Relaxed structures: Pt9AlSn2

One point defect at a time was put into Pt9AlSn2: Sn vacancy; Al-on-Sn antisite; Pt vacancy (site 3 of 4). The perfect cell has 24 atoms. Its lattice was held, and the atoms relaxed.

A neutral Sn vacancy in Pt9AlSn2 (P4/mmm), 24-atom cell, relaxed in r2SCAN:
{"group": "I4mm", "cell": {"a": 5.63, "c": 23.888}, "sites": [["Al", "2a", 0, 0, 0.0027], ["Al", "2a", 0, 0, 0.5037], ["Pt", "4b", 0, 0.5, 0.0016], ["Pt", "4b", 0, 0.5, 0.1642], ["Pt", "4b", 0, 0.5, 0.3348], ["Pt", "8c", 0.2467, 0.2467, 0.2466], ["Pt", "8c", 0.2471, 0.2471, 0.0811], ["Pt", "8c", 0.2496, 0.2496, 0.9222], ["Sn", "2a", 0, 0, 0.3332], ["Sn", "2a", 0, 0, 0.664], ["Sn", "2a", 0, 0, 0.8313]]}

A neutral Sn vacancy in Pt9AlSn2 (P4/mmm), 24-atom cell, relaxed in PBEsol:
{"group": "I4mm", "cell": {"a": 5.605, "c": 23.779}, "sites": [["Al", "2a", 0, 0, 0.0026], ["Al", "2a", 0, 0, 0.504], ["Pt", "4b", 0, 0.5, 0.0016], ["Pt", "4b", 0, 0.5, 0.1643], ["Pt", "4b", 0, 0.5, 0.3346], ["Pt", "8c", 0.2461, 0.2461, 0.2464], ["Pt", "8c", 0.2465, 0.2465, 0.0815], ["Pt", "8c", 0.2496, 0.2496, 0.922], ["Sn", "2a", 0, 0, 0.3334], ["Sn", "2a", 0, 0, 0.664], ["Sn", "2a", 0, 0, 0.831]]}

A neutral Al-on-Sn antisite in Pt9AlSn2 (P4/mmm), 24-atom cell, relaxed in r2SCAN:
{"group": "I4mm", "cell": {"a": 5.63, "c": 23.888}, "sites": [["Al", "2a", 0, 0, 0.001], ["Al", "2a", 0, 0, 0.1641], ["Al", "2a", 0, 0, 0.5016], ["Pt", "4b", 0, 0.5, 0.0012], ["Pt", "4b", 0, 0.5, 0.1645], ["Pt", "4b", 0, 0.5, 0.3342], ["Pt", "8c", 0.2461, 0.2461, 0.2473], ["Pt", "8c", 0.2464, 0.2464, 0.0809], ["Pt", "8c", 0.2498, 0.2498, 0.9218], ["Sn", "2a", 0, 0, 0.3355], ["Sn", "2a", 0, 0, 0.6641], ["Sn", "2a", 0, 0, 0.8338]]}

A neutral Al-on-Sn antisite in Pt9AlSn2 (P4/mmm), 24-atom cell, relaxed in PBEsol:
{"group": "I4mm", "cell": {"a": 5.605, "c": 23.779}, "sites": [["Al", "2a", 0, 0, 0.0009], ["Al", "2a", 0, 0, 0.1641], ["Al", "2a", 0, 0, 0.5017], ["Pt", "4b", 0, 0.5, 0.0012], ["Pt", "4b", 0, 0.5, 0.1646], ["Pt", "4b", 0, 0.5, 0.3342], ["Pt", "8c", 0.2462, 0.2462, 0.2474], ["Pt", "8c", 0.2465, 0.2465, 0.081], ["Pt", "8c", 0.2498, 0.2498, 0.9216], ["Sn", "2a", 0, 0, 0.3355], ["Sn", "2a", 0, 0, 0.6641], ["Sn", "2a", 0, 0, 0.8338]]}

A neutral Pt vacancy (site 3 of 4) in Pt9AlSn2 (P4/mmm), 24-atom cell, relaxed in r2SCAN:
{"group": "I4mm", "cell": {"a": 5.63, "c": 23.888}, "sites": [["Al", "4b", 0, 0.5, 0.0004], ["Pt", "2a", 0, 0, 0.0014], ["Pt", "2a", 0, 0, 0.3332], ["Pt", "2a", 0, 0, 0.5002], ["Pt", "2a", 0, 0, 0.6649], ["Pt", "2a", 0, 0, 0.8371], ["Pt", "8c", 0.2486, 0.2486, 0.0802], ["Pt", "8c", 0.249, 0.249, 0.2481], ["Pt", "8c", 0.2495, 0.2495, 0.4218], ["Sn", "4b", 0, 0.5, 0.1641], ["Sn", "4b", 0, 0.5, 0.3347]]}

A neutral Pt vacancy (site 3 of 4) in Pt9AlSn2 (P4/mmm), 24-atom cell, relaxed in PBEsol:
{"group": "I4mm", "cell": {"a": 5.605, "c": 23.779}, "sites": [["Al", "4b", 0, 0.5, 0.0005], ["Pt", "2a", 0, 0, 0.0013], ["Pt", "2a", 0, 0, 0.3332], ["Pt", "2a", 0, 0, 0.5001], ["Pt", "2a", 0, 0, 0.665], ["Pt", "2a", 0, 0, 0.8368], ["Pt", "8c", 0.2487, 0.2487, 0.0801], ["Pt", "8c", 0.2491, 0.2491, 0.2483], ["Pt", "8c", 0.2496, 0.2496, 0.4215], ["Sn", "4b", 0, 0.5, 0.1642], ["Sn", "4b", 0, 0.5, 0.3347]]}
